Relaxed structures: Ta5W4Ru

In Ta5W4Ru, every Ru atom was replaced by Co or Ni. Each began in the structure of Ta5W4Ru, and the atoms and the lattice relaxed within its symmetry.

Ta5W4Ru (P4/mmm), relaxed in N12 (VASP):
{"group": "P4/mmm", "cell": {"a": 3.193, "c": 16.043}, "sites": [["Ru", "1d", 0.5, 0.5, 0.5], ["Ta", "1a", 0, 0, 0], ["Ta", "2g", 0, 0, 0.2021], ["Ta", "2g", 0, 0, 0.4012], ["W", "2h", 0.5, 0.5, 0.1004], ["W", "2h", 0.5, 0.5, 0.3021]]}

Ta5W4Ru (P4/mmm), relaxed in HSE06 (our DFT code):
{"group": "P4/mmm", "cell": {"a": 3.201, "c": 16.133}, "sites": [["Ru", "1d", 0.5, 0.5, 0.5], ["Ta", "1a", 0, 0, 0], ["Ta", "2g", 0, 0, 0.2021], ["Ta", "2g", 0, 0, 0.4008], ["W", "2h", 0.5, 0.5, 0.1005], ["W", "2h", 0.5, 0.5, 0.3025]]}

Ta5W4Ru (P4/mmm), relaxed in HISS (our DFT code):
{"group": "P4/mmm", "cell": {"a": 3.197, "c": 16.111}, "sites": [["Ru", "1d", 0.5, 0.5, 0.5], ["Ta", "1a", 0, 0, 0], ["Ta", "2g", 0, 0, 0.202], ["Ta", "2g", 0, 0, 0.401], ["W", "2h", 0.5, 0.5, 0.1004], ["W", "2h", 0.5, 0.5, 0.3023]]}

Ta5W4Co (P4/mmm), relaxed in N12 (VASP):
{"group": "P4/mmm", "cell": {"a": 3.189, "c": 15.8}, "sites": [["Co", "1d", 0.5, 0.5, 0.5], ["Ta", "1a", 0, 0, 0], ["Ta", "2g", 0, 0, 0.2053], ["Ta", "2g", 0, 0, 0.4066], ["W", "2h", 0.5, 0.5, 0.1021], ["W", "2h", 0.5, 0.5, 0.3074]]}

Ta5W4Co (P4/mmm), relaxed in HSE06 (our DFT code):
{"group": "P4/mmm", "cell": {"a": 3.201, "c": 15.871}, "sites": [["Co", "1d", 0.5, 0.5, 0.5], ["Ta", "1a", 0, 0, 0], ["Ta", "2g", 0, 0, 0.2053], ["Ta", "2g", 0, 0, 0.4061], ["W", "2h", 0.5, 0.5, 0.1021], ["W", "2h", 0.5, 0.5, 0.3078]]}

Ta5W4Co (P4/mmm), relaxed in HISS (our DFT code):
{"group": "P4/mmm", "cell": {"a": 3.199, "c": 15.853}, "sites": [["Co", "1d", 0.5, 0.5, 0.5], ["Ta", "1a", 0, 0, 0], ["Ta", "2g", 0, 0, 0.2049], ["Ta", "2g", 0, 0, 0.4059], ["W", "2h", 0.5, 0.5, 0.1018], ["W", "2h", 0.5, 0.5, 0.3074]]}

Ta5W4Ni (P4/mmm), relaxed in PBEsol (our DFT code):
{"group": "P4/mmm", "cell": {"a": 3.204, "c": 15.656}, "sites": [["Ni", "1d", 0.5, 0.5, 0.5], ["Ta", "1a", 0, 0, 0], ["Ta", "2g", 0, 0, 0.2058], ["Ta", "2g", 0, 0, 0.407], ["W", "2h", 0.5, 0.5, 0.1024], ["W", "2h", 0.5, 0.5, 0.3085]]}

Ta5W4Ni (P4/mmm), relaxed in N12 (VASP):
{"group": "P4/mmm", "cell": {"a": 3.206, "c": 15.687}, "sites": [["Ni", "1d", 0.5, 0.5, 0.5], ["Ta", "1a", 0, 0, 0], ["Ta", "2g", 0, 0, 0.2057], ["Ta", "2g", 0, 0, 0.4064], ["W", "2h", 0.5, 0.5, 0.1023], ["W", "2h", 0.5, 0.5, 0.3084]]}

Ta5W4Ni (P4/mmm), relaxed in HSE06 (our DFT code):
{"group": "P4/mmm", "cell": {"a": 3.222, "c": 15.725}, "sites": [["Ni", "1d", 0.5, 0.5, 0.5], ["Ta", "1a", 0, 0, 0], ["Ta", "2g", 0, 0, 0.2057], ["Ta", "2g", 0, 0, 0.406], ["W", "2h", 0.5, 0.5, 0.1024], ["W", "2h", 0.5, 0.5, 0.3089]]}

Ta5W4Ni (P4/mmm), relaxed in HISS (our DFT code):
{"group": "P4/mmm", "cell": {"a": 3.217, "c": 15.704}, "sites": [["Ni", "1d", 0.5, 0.5, 0.5], ["Ta", "1a", 0, 0, 0], ["Ta", "2g", 0, 0, 0.2058], ["Ta", "2g", 0, 0, 0.4059], ["W", "2h", 0.5, 0.5, 0.1024], ["W", "2h", 0.5, 0.5, 0.3088]]}
